Computed properties of Na4AsBr (R-3m)

The starting structure is that of Li2S (Fm-3m), with Li replaced by Na and S replaced by equal parts of As and Br in one ordered arrangement.

The geometry is from PBE (GPAW, 450 eV cutoff) under symmetry constraints. Single-point runs followed with the hybrid HSE06 (VASP). Values from the machine-learned potential SevenNet-l3i5+D3(BJ) follow a separate relaxation.

Computing times, on virtual CPUs of a shared server
Method | k-points | One run
PBE (GPAW) | 5×5×5 | 1.9 min on 2 CPUs
r2SCAN (GPAW) | 5×5×5 | 4.2 min on 2 CPUs
HSE06 (VASP) | 3×3×3 | not given
SevenNet-l3i5+D3(BJ) | n/a | under 1 s on 1 CPU
One run is the wall time to compute the 6-atom cell from scratch, at fixed geometry with those k-points, plus any analysis of its bands, orbitals and charges, which differs between methods.

The formation energy's elemental references include the Br2 molecule.

The crystal is trigonal (R-3m). Its primitive cell in POSCAR format:
Na4AsBr
1.0
2.5207 4.3659 0
-2.5207 4.3659 0
0 -2.9106 8.3712
Na As Br
4 1 1
Direct
0.1441 0.1441 0.4324
0.3894 0.3894 0.1682
0.6106 0.6106 0.8318
0.8559 0.8559 0.5676
0.5 0.5 0.5
0 0 0

Property | PBE | HSE06 | SevenNet-l3i5+D3(BJ)
Band gap (eV) | 0.00 | 0.28 | n/a
Formation energy (eV/atom) | −0.766 | n/a | −0.813
Volume per atom (Å³) | 30.71 | n/a | 26.70
Bulk modulus (GPa) | 14 | n/a | 21
Highest TO phonon at Γ (cm⁻¹) | 212 | n/a | 247

It has no band gap in PBE. Local-orbital PBE+D4 in the program CP2K has no result, as its relaxation didn't settle in 14 steps.

At 0 K, PBE finds no imaginary vibration at the zone centre.